Relaxed structures: CdZn5Sb4

In CdZn5Sb4, every Zn atom was replaced by Be, Mg or Hg. Each began in the structure of CdZn5Sb4, and the atoms and the lattice relaxed within its symmetry.

CdZn5Sb4 (P-42m), unstable to distortion according to a learned potential, relaxed in PBEsol (VASP):
{"group": "P-42m", "cell": {"a": 6.45, "c": 6.084}, "sites": [["Cd", "1d", 0.5, 0.5, 0], ["Sb", "4n", 0.2389, 0.2389, 0.2516], ["Zn", "1c", 0, 0, 0.5], ["Zn", "2e", 0, 0.5, 0], ["Zn", "2f", 0, 0.5, 0.5]]}
